Relaxed structures: BiSbSeTe2

Sheets with different numbers of (001) layers were taken from layered BiSbSeTe2, stacked as in the bulk. Indices refer to the conventional cell of the ordered crystal (P2/m). On the hexagonal axes of the simpler crystal in which Sb and Bi aren't told apart, (001) is of the type {0001}. Each sheet stands free in vacuum, and its atoms and in-plane lattice relaxed.

BiSbSeTe2 (P2/m), relaxed in r2SCAN+D3(BJ) (VASP):
{"group": "P2/m", "cell": {"a": 7.371, "b": 4.246, "c": 10.498, "beta": 103.66}, "sites": [["Bi", "2n", 0.3919, 0.5, 0.6785], ["Sb", "2m", 0.1049, 0, 0.323], ["Se", "1f", 0, 0.5, 0.5], ["Se", "1g", 0.5, 0, 0.5], ["Te", "2m", 0.2758, 0, 0.8514], ["Te", "2n", 0.2089, 0.5, 0.1544]]}

A sheet of BiSbSeTe2 (P2/m), 3 layers, relaxed in r2SCAN+D3(BJ) (VASP):
30
Lattice="7.3584 0 0 0 4.2423 0 0 0 40.0168" pbc="T T F"
Te 5.024 0 6.185
Te 1.211 2.121 6.229
Sb 0.033 0 7.949
Bi 3.74 2.121 7.942
Se 2.51 0 9.774
Se 6.183 2.121 9.769
Sb 4.979 0 11.577
Bi 1.273 2.121 11.596
Te 3.798 2.121 13.304
Te 7.351 0 13.363
Te 2.569 0 16.416
Te 6.121 2.121 16.476
Sb 4.94 0 18.198
Bi 1.289 2.121 18.182
Se 0.054 0 20.008
Se 3.733 2.121 20.008
Sb 2.525 0 21.818
Bi 6.176 2.121 21.835
Te 1.344 2.121 23.541
Te 4.897 0 23.601
Te 0.114 0 26.654
Te 3.668 2.121 26.713
Sb 2.487 0 28.44
Bi 6.193 2.121 28.421
Se 4.956 0 30.242
Se 1.283 2.121 30.248
Sb 0.074 0 32.068
Bi 3.725 2.121 32.075
Te 2.441 0 33.832
Te 6.254 2.121 33.788

A sheet of BiSbSeTe2 (P2/m), 3 layers, relaxed in PBE+D3(BJ) (GPAW):
30
Lattice="7.3257 0 0 0 4.2267 0 0 0 40.0168" pbc="T T F"
Te 4.997 0 6.533
Te 1.18 2.113 6.586
Sb 0.021 0 8.326
Bi 3.707 2.113 8.294
Se 2.484 0 10.129
Se 6.137 2.113 10.124
Sb 4.939 0 11.911
Bi 1.251 2.113 11.944
Te 7.301 0 13.729
Te 3.768 2.113 13.655
Te 2.559 0 16.403
Te 6.091 2.113 16.477
Sb 4.921 0 18.216
Bi 1.284 2.113 18.185
Se 0.053 0 20.008
Se 3.716 2.113 20.008
Sb 2.512 0 21.8
Bi 6.148 2.113 21.832
Te 1.341 2.113 23.54
Te 4.873 0 23.614
Te 0.131 0 26.287
Te 3.665 2.113 26.362
Sb 2.493 0 28.106
Bi 6.182 2.113 28.073
Se 4.948 0 29.887
Se 1.295 2.113 29.892
Sb 0.086 0 31.691
Bi 3.725 2.113 31.722
Te 6.252 2.113 33.431
Te 2.436 0 33.484
